Relaxed structures: Al3GaSb3As

The amount of Sn in Al3GaSb3As was varied, by putting it in place of one Sb atom in cells of 32 and 16 atoms. In each cell the atoms and the lattice relaxed.

Sn substituting for Sb in Al3GaSb3As (R3m), 8.33% Sn, relaxed in r2SCAN (VASP):
32
Lattice="-6.0489 6.0423 6.0489 -6.0496 -6.0436 6.0496 6.0585 6.0429 6.0579" pbc="T T T"
Ga 0.022 2.921 3.007
Sb -4.525 -1.507 4.525
Sn -1.517 1.48 4.547
Sb -4.525 4.522 4.536
Al -5.973 0.063 6.113
Al 0.081 0.097 6.117
Al -3.082 2.921 6.111
As -4.529 -4.518 7.558
Sb -7.546 -1.524 7.557
As -4.556 1.523 7.585
Sb -1.507 4.522 7.554
Sb 4.547 4.535 7.561
Al -3.084 0.063 9.002
Ga -6.013 2.989 9.042
Ga 0.05 2.978 9.037
Al -3.084 6.109 9
Al 2.971 6.14 9.006
Ga 0.051 9.021 9.037
Sb -4.528 -1.524 10.575
Sb -7.557 1.5 10.586
Sb -1.504 1.498 10.59
Sb -4.522 4.534 10.59
Sb -1.503 7.541 10.591
Al -12.021 0.065 12.163
Al -5.977 0.054 12.153
Al -9.124 2.961 12.154
Al -3.077 2.954 12.17
Al -3.082 8.997 12.164
As -4.554 1.518 13.607
Sb -7.544 4.535 13.603
As -4.519 7.561 13.641
Al -3.065 6.097 15.064

Sn substituting for Sb in Al3GaSb3As (R3m), 8.33% Sn, relaxed in PBEsol (VASP):
32
Lattice="-6.0358 6.0284 6.0358 -6.0373 -6.0314 6.0373 6.0455 6.0299 6.044" pbc="T T T"
Ga 0.017 2.914 3.005
Sn -1.514 1.473 4.537
Sb -4.514 4.51 4.526
Al -5.958 0.062 6.1
Al 0.083 0.097 6.102
Al -3.074 2.909 6.097
As -4.526 -4.501 7.548
Sb -7.526 -1.524 7.542
Sb -1.504 4.51 7.536
Sb 4.537 4.524 7.543
As -4.552 1.526 7.575
As 1.522 1.519 7.58
Al -3.077 0.062 8.98
Ga -6.004 2.984 9.026
Ga 0.048 2.972 9.018
Al -3.078 6.094 8.979
Al 2.966 6.127 8.984
Ga 0.05 9.002 9.018
Sb -4.52 -1.524 10.548
Sb -7.54 1.495 10.563
Sb -1.499 1.494 10.565
Sb -4.512 4.522 10.567
Sb 1.531 4.525 10.555
Sb -1.498 7.523 10.565
Al -11.993 0.063 12.137
Al -5.963 0.05 12.126
Al -3.07 2.945 12.143
Al -9.105 2.953 12.128
Al -3.075 8.975 12.136
As -4.549 1.518 13.582
Sb -7.525 4.523 13.573
Al -3.058 6.08 15.03

Sn substituting for Sb in Al3GaSb3As (R3m), 16.7% Sn, relaxed in r2SCAN (VASP):
16
Lattice="0.0041 -5.9846 -6.0834 -6.0913 -0.004 6.0913 -6.0834 5.9846 0.0041" pbc="T T T"
Sb -4.557 -1.501 -1.548
Sb -7.6 1.49 -1.519
Al -6.012 0.046 0.057
Al -12.084 0.094 0.088
Al -9.179 2.943 0.06
Al -3.117 2.879 0.077
Sb -7.619 -1.496 1.515
As -10.654 1.534 1.535
As -4.576 1.487 1.536
Sb -7.575 4.484 1.521
Al -3.096 0.046 2.972
Al -9.207 0.094 2.965
Ga -6.056 2.875 3.016
Ga -12.135 2.965 3.016
Sn -7.618 1.472 4.578
Sb -10.638 4.488 4.583

Sn substituting for Sb in Al3GaSb3As (R3m), 16.7% Sn, relaxed in PBEsol (VASP):
16
Lattice="0.0005 -5.9656 -6.0707 -6.0775 -0.0065 6.0775 -6.0707 5.9656 0.0005" pbc="T T T"
Sb -4.55 -1.5 -1.555
Sb -7.584 1.484 -1.521
Al -5.999 0.042 0.052
Al -12.06 0.096 0.083
Al -9.16 2.936 0.054
Al -3.11 2.865 0.075
Sb -7.606 -1.496 1.509
As -10.637 1.536 1.532
As -4.572 1.481 1.537
Sb -7.551 4.466 1.515
Al -3.087 0.042 2.964
Al -9.188 0.096 2.955
Ga -6.046 2.863 3.011
Ga -12.113 2.958 3.008
Sn -7.601 1.46 4.566
Sb -10.615 4.47 4.572
